Relaxed structures: ZrTiSi2

The amount of Hf in strained ZrTiSi2 was varied, by putting it in place of one Zr atom in cells of 32 and 16 atoms. In each cell the atoms and the lattice normal to the strained plane relaxed.

ZrTiSi2 (Pmn21), under -3% of biaxial strain in the (001) plane (on the ordered crystal's own axes), relaxed in PBE (Quantum ESPRESSO):
{"group": "Pmn2_1", "cell": {"a": 3.616, "b": 6.568, "c": 5.266}, "sites": [["Si", "2a", 0, 0.189, 0.8609], ["Si", "2a", 0, 0.7211, 0.639], ["Ti", "2a", 0, 0.0791, 0.3772], ["Zr", "2a", 0, 0.58, 0.1229]]}

Hf substituting for Zr in ZrTiSi2 (Pmn21), under -3% of biaxial strain in the (001) plane (on the ordered crystal's own axes), 12.5% Hf, relaxed in PBE (Quantum ESPRESSO):
32
Lattice="0 6.5694 5.2643 0 -6.5672 5.2615 7.2314 -0.0011 -5.2629" pbc="T T T"
Si 3.616 1.242 -0.729
Ti 1.808 -0.521 -0.643
Ti 5.424 -0.52 -0.648
Zr 3.614 -2.758 0.643
Zr 3.615 3.81 0.65
Si 5.422 -4.736 0.729
Si 1.808 1.835 0.738
Si 5.425 1.832 0.73
Si 1.808 -1.24 1.901
Si 5.423 -1.24 1.898
Si 5.424 5.328 1.9
Ti 0.002 0.524 1.989
Ti 3.614 0.524 1.989
Zr 1.808 -3.811 3.278
Zr 5.426 -3.811 3.276
Hf 1.808 2.759 3.277
Zr 5.421 2.758 3.277
Si -0.001 -1.833 3.363
Si 3.616 -1.833 3.363
Si 3.613 4.735 3.364
Si 0 -5.326 4.532
Si 0.004 1.243 4.527
Si 3.612 1.243 4.527
Ti 1.808 -0.521 4.616
Ti 5.423 -0.519 4.615
Zr 0.001 -2.758 5.911
Zr 0.002 3.812 5.908
Si 1.808 1.834 5.993
Si 1.808 -1.241 7.161
Ti 0.001 0.521 7.248
Ti 3.615 0.521 7.248
Si 0.003 -1.832 8.626

Hf substituting for Zr in ZrTiSi2 (Pmn21), under -3% of biaxial strain in the (001) plane (on the ordered crystal's own axes), 25% Hf, relaxed in PBE (Quantum ESPRESSO):
16
Lattice="-3.6157 -0.002 -5.2537 3.6157 -0.002 -5.2537 0 -6.5683 -0.0025" pbc="T T T"
Zr -0.001 -2.763 -9.862
Ti 0.003 -6.05 -8.525
Zr -1.808 -3.814 -7.237
Hf 1.808 -3.814 -7.238
Si 0.003 -1.839 -7.15
Si 0.003 -5.328 -5.988
Ti -1.808 -0.52 -5.901
Ti 1.808 -0.523 -5.9
Zr 0.001 -2.761 -4.608
Si -1.808 -4.734 -4.521
Si 1.808 -4.738 -4.527
Si -1.808 -1.244 -3.361
Si 1.808 -1.24 -3.357
Ti -0.003 -6.048 -3.272
Si -0.003 -1.837 -1.897
Si -0.003 -5.326 -0.735
